Crystal record: Ba2Co2SiGe (Imma)

This crystal was built from BaCoSi (P4/nmm) by replacing 50% of the Si by Ge in an ordered pattern.

The geometry is from PBEsol (VASP, 520 eV cutoff) under symmetry constraints. Single-point runs followed with r2SCAN (VASP).

Computing times, on virtual CPUs of a shared Intel Xeon server
Method | k-points | One run
PBEsol (VASP) | 6×6×6 | 2.4 min on 16 CPUs
r2SCAN (VASP) | 6×6×6 | 6.7 min on 12 CPUs
One run is the wall time to compute the 12-atom cell from scratch, at fixed geometry with those k-points, plus any analysis of its bands, orbitals and charges, which differs between methods.

The properties listed below are for a state with no moment on Co. The density of states is a broadened average over interpolated bands, and can be 20% or more from the value at the Fermi level itself.

The crystal is orthorhombic (Imma). Its primitive cell in extended XYZ format, in Å:
12
Lattice="-3.9467 3.9467 0 -3.9437 -3.9437 0 3.9452 -0.0015 9.7578" pbc="T T T"
Ge 1.973 -0.001 8.559
Ge -3.944 -1.971 1.199
Si -1.973 0.001 8.662
Si -3.946 1.974 1.096
Co -3.931 3.931 0
Co -3.961 0.017 0
Co -5.903 1.959 0
Co -1.989 1.989 0
Ba -5.918 0.002 2.841
Ba -1.973 0.001 2.841
Ba -0.001 1.973 6.917
Ba 0.001 -1.973 6.917

Formation energy (eV/atom): PBEsol gives −0.455
Volume per atom (Å³): PBEsol gives 25.31
Density of states within 0.4 eV of E_F (states/eV per atom): PBEsol gives 0.77, r2SCAN gives 0.66

It has no band gap in PBEsol, and the states at the Fermi level are mainly Co d. The machine-learned potential SevenNet-l3i5 has no result, as it relaxes the crystal to another structure.